Relaxed structures: CuInTe2

One point defect at a time was put into CuInTe2: Cu vacancy; In vacancy. The perfect cell has 32 atoms. Its lattice was held, and the atoms relaxed.

A neutral Cu vacancy in CuInTe2 (I-42d), 32-atom cell, relaxed in LDA (GPAW):
{"group": "I-4", "cell": {"a": 8.626, "c": 24.431}, "sites": [["Cu", "2b", 0, 0, 0.5], ["Cu", "2c", 0, 0.5, 0.25], ["Cu", "2d", 0, 0.5, 0.75], ["Cu", "8g", 0.2426, 0.249, 0.877], ["In", "4e", 0, 0, 0.2504], ["In", "4f", 0, 0.5, 0.5037], ["In", "8g", 0.2448, 0.7493, 0.8769], ["Te", "8g", 0.0164, 0.2193, 0.9414], ["Te", "8g", 0.0185, 0.7316, 0.187], ["Te", "8g", 0.0194, 0.2333, 0.4377], ["Te", "8g", 0.0202, 0.7304, 0.6866]]}

A neutral In vacancy in CuInTe2 (I-42d), 32-atom cell, relaxed in LDA (GPAW):
{"group": "I-4", "cell": {"a": 8.626, "c": 24.431}, "sites": [["Cu", "4e", 0, 0, 0.2484], ["Cu", "4f", 0, 0.5, 0.0043], ["Cu", "8g", 0.2413, 0.7511, 0.3779], ["In", "2a", 0, 0, 0], ["In", "2c", 0, 0.5, 0.25], ["In", "2d", 0, 0.5, 0.75], ["In", "8g", 0.2342, 0.2507, 0.3798], ["Te", "8g", 0.0165, 0.7289, 0.9375], ["Te", "8g", 0.0177, 0.2294, 0.6868], ["Te", "8g", 0.0192, 0.233, 0.1851], ["Te", "8g", 0.0226, 0.7537, 0.4459]]}
